Relaxed structures: Cu2InAlO4

One point defect at a time was put into Cu2InAlO4: O vacancy (next to 3 Al and 1 Cu); In-on-Al antisite. The perfect cell has 32 atoms. Its lattice was held, and the atoms relaxed.

A neutral In-on-Al antisite in Cu2InAlO4 (P-3m1), 32-atom cell, relaxed in PBE (VASP):
{"group": "P-3m1", "cell": {"a": 6.221, "c": 11.668}, "sites": [["Al", "3f", 0, 0.5, 0.5], ["Cu", "2d", "1/3", "2/3", 0.741], ["Cu", "6i", 0.1757, 0.3514, 0.2599], ["In", "1a", 0, 0, 0], ["In", "1b", 0, 0, 0.5], ["In", "3e", 0, 0.5, 0], ["O", "2d", "1/3", "2/3", 0.5832], ["O", "2d", "1/3", "2/3", 0.8993], ["O", "6i", 0.1666, 0.3332, 0.1014], ["O", "6i", 0.182, 0.3639, 0.4195]]}
